Relaxed structures: Rh4Co

Films of Rh4Co with (11-20) faces were cut to different thicknesses. Each has the bulk's composition, and bare surfaces. Indices refer to the conventional cell of the ordered crystal (R-3m). On the cubic axes of the simpler crystal in which Co and Rh aren't told apart, (11-20) is of the type {110}. The in-plane lattice was held at the bulk's, and all atoms relaxed.

Rh4Co (R-3m), spin-polarized, relaxed in r2SCAN:
{"group": "R-3m", "cell": {"a": 2.668, "c": 32.322}, "sites": [["Co", "3a", 0, 0, 0], ["Rh", "6c", 0, 0, 0.2005], ["Rh", "6c", 0, 0, 0.3971]]}

The (11-20) surface of Rh4Co (R-3m), 4.0 Å film, spin-polarized, relaxed in r2SCAN:
15
Lattice="10.8838 0.0005 0 -0.6544 4.5752 0 0 0 15.6493" pbc="T T F"
Rh 8.714 0.506 6.555
Rh 4.182 1.364 6.582
Rh 6.048 3.212 6.582
Rh 1.516 4.07 6.555
Co -0.327 2.288 6.708
Co 0 0 7.825
Rh 6.448 0.937 7.825
Rh 1.823 1.787 7.825
Rh 8.406 2.788 7.825
Rh 3.781 3.639 7.825
Co -0.327 2.288 8.942
Rh 8.714 0.506 9.095
Rh 4.182 1.364 9.068
Rh 6.048 3.212 9.068
Rh 1.516 4.07 9.095

The (11-20) surface of Rh4Co (R-3m), 4.0 Å film, spin-polarized, relaxed in PBEsol:
15
Lattice="10.8025 0 0 -0.6498 4.5426 0 0 0 15.6493" pbc="T T F"
Rh 8.653 0.489 6.596
Rh 4.132 1.357 6.581
Rh 6.021 3.186 6.581
Rh 1.5 4.053 6.596
Co -0.325 2.271 6.713
Co 0 0 7.825
Rh 6.379 0.923 7.825
Rh 1.833 1.775 7.825
Rh 8.32 2.768 7.825
Rh 3.774 3.619 7.825
Co -0.325 2.271 8.936
Rh 8.653 0.489 9.053
Rh 4.132 1.357 9.069
Rh 6.021 3.186 9.069
Rh 1.5 4.053 9.053

The (11-20) surface of Rh4Co (R-3m), 5.3 Å film, spin-polarized, relaxed in r2SCAN:
20
Lattice="10.8838 0.0005 0 -0.6544 4.5752 0 0 0 16.974" pbc="T T F"
Rh 4.148 1.35 6.543
Rh 6.081 3.226 6.543
Rh 8.741 0.542 6.56
Rh 1.489 4.034 6.56
Co -0.327 2.288 6.83
Rh 6.416 0.939 7.731
Rh 3.814 3.637 7.731
Co 0 0 7.785
Rh 1.87 1.751 7.758
Rh 8.359 2.824 7.758
Rh 8.687 0.537 9.216
Rh 4.141 1.349 9.243
Co -0.327 2.288 9.189
Rh 6.089 3.227 9.243
Rh 1.543 4.039 9.216
Co 0 0 10.144
Rh 6.408 0.938 10.431
Rh 1.816 1.747 10.414
Rh 8.414 2.829 10.414
Rh 3.821 3.638 10.431

The (11-20) surface of Rh4Co (R-3m), 5.3 Å film, spin-polarized, relaxed in PBEsol:
20
Lattice="10.8025 0 0 -0.6498 4.5426 0 0 0 16.974" pbc="T T F"
Rh 8.679 0.486 6.611
Rh 4.103 1.37 6.603
Rh 6.05 3.173 6.603
Rh 1.474 4.056 6.611
Co -0.325 2.271 6.801
Rh 6.356 0.905 7.725
Rh 3.797 3.637 7.725
Co 0 0 7.801
Rh 1.854 1.801 7.762
Rh 8.299 2.741 7.762
Rh 8.624 0.47 9.212
Rh 4.122 1.366 9.249
Co -0.325 2.271 9.173
Rh 6.031 3.177 9.249
Rh 1.529 4.073 9.212
Co 0 0 10.173
Rh 6.375 0.901 10.371
Rh 1.799 1.785 10.363
Rh 8.354 2.758 10.363
Rh 3.778 3.641 10.371

The (11-20) surface of Rh4Co (R-3m), 6.6 Å film, spin-polarized, relaxed in r2SCAN:
25
Lattice="10.8838 0.0005 0 -0.6544 4.5752 0 0 0 18.2987" pbc="T T F"
Rh 8.739 0.512 6.591
Rh 4.148 1.365 6.573
Rh 6.081 3.211 6.573
Rh 1.49 4.064 6.591
Co -0.327 2.288 6.796
Rh 6.42 0.926 7.74
Rh 3.81 3.65 7.74
Rh 1.849 1.779 7.768
Rh 8.38 2.796 7.768
Co 0 0 7.857
Rh 8.698 0.504 9.149
Rh 4.172 1.355 9.149
Co -0.327 2.288 9.149
Rh 6.058 3.221 9.149
Rh 1.531 4.071 9.149
Co 0 0 10.442
Rh 1.849 1.779 10.53
Rh 8.38 2.796 10.53
Rh 6.42 0.926 10.559
Rh 3.81 3.65 10.559
Co -0.327 2.288 11.502
Rh 8.739 0.512 11.707
Rh 4.148 1.365 11.726
Rh 6.081 3.211 11.726
Rh 1.49 4.064 11.707

The (11-20) surface of Rh4Co (R-3m), 6.6 Å film, spin-polarized, relaxed in PBEsol:
25
Lattice="10.8025 0 0 -0.6498 4.5426 0 0 0 18.2987" pbc="T T F"
Rh 8.674 0.476 6.602
Rh 4.111 1.368 6.583
Rh 6.042 3.175 6.583
Rh 1.479 4.066 6.602
Co -0.325 2.271 6.798
Rh 6.376 0.911 7.762
Rh 1.834 1.795 7.782
Rh 8.318 2.748 7.782
Rh 3.776 3.632 7.762
Co 0 0 7.863
Rh 8.638 0.471 9.149
Rh 4.142 1.351 9.149
Co -0.325 2.271 9.149
Rh 6.011 3.191 9.149
Rh 1.514 4.071 9.149
Co 0 0 10.435
Rh 6.376 0.911 10.537
Rh 1.834 1.795 10.516
Rh 8.318 2.748 10.516
Rh 3.776 3.632 10.537
Co -0.325 2.271 11.501
Rh 8.674 0.476 11.697
Rh 4.111 1.368 11.716
Rh 6.042 3.175 11.716
Rh 1.479 4.066 11.697

The (11-20) surface of Rh4Co (R-3m), 7.9 Å film, spin-polarized, relaxed in r2SCAN:
30
Lattice="10.8838 0.0005 0 -0.6544 4.5752 0 0 0 19.6234" pbc="T T F"
Rh 8.717 0.496 6.581
Rh 4.158 1.379 6.568
Rh 6.072 3.197 6.568
Rh 1.512 4.08 6.581
Co -0.327 2.288 6.833
Co 0 0 7.842
Rh 6.426 0.923 7.787
Rh 1.844 1.798 7.808
Rh 8.385 2.778 7.808
Rh 3.803 3.653 7.787
Rh 8.717 0.498 9.125
Rh 4.16 1.357 9.111
Rh 6.069 3.218 9.111
Rh 1.513 4.078 9.125
Co -0.327 2.288 9.198
Co 0 0 10.425
Rh 6.396 0.931 10.512
Rh 1.84 1.79 10.499
Rh 8.39 2.785 10.499
Rh 3.833 3.645 10.512
Rh 8.712 0.49 11.815
Rh 4.13 1.365 11.837
Co -0.327 2.288 11.781
Rh 6.099 3.21 11.837
Rh 1.517 4.086 11.815
Co 0 0 12.791
Rh 1.839 1.792 13.042
Rh 8.39 2.784 13.042
Rh 6.399 0.909 13.055
Rh 3.831 3.667 13.055

The (11-20) surface of Rh4Co (R-3m), 7.9 Å film, spin-polarized, relaxed in PBEsol:
30
Lattice="10.8025 0 0 -0.6498 4.5426 0 0 0 19.6234" pbc="T T F"
Rh 8.664 0.48 6.604
Rh 4.114 1.369 6.582
Rh 6.039 3.174 6.582
Rh 1.489 4.063 6.604
Co -0.325 2.271 6.825
Rh 6.377 0.909 7.804
Rh 1.829 1.793 7.825
Rh 8.324 2.749 7.825
Rh 3.775 3.633 7.804
Co 0 0 7.864
Rh 8.653 0.482 9.134
Rh 4.122 1.351 9.126
Rh 6.031 3.192 9.126
Rh 1.5 4.061 9.134
Co -0.325 2.271 9.186
Co 0 0 10.437
Rh 6.356 0.921 10.497
Rh 1.825 1.789 10.49
Rh 8.328 2.753 10.49
Rh 3.797 3.622 10.497
Rh 8.649 0.478 11.798
Rh 4.1 1.362 11.82
Co -0.325 2.271 11.76
Rh 6.052 3.181 11.82
Rh 1.504 4.065 11.798
Co 0 0 12.798
Rh 6.363 0.902 13.042
Rh 1.814 1.792 13.02
Rh 8.339 2.751 13.02
Rh 3.789 3.64 13.042
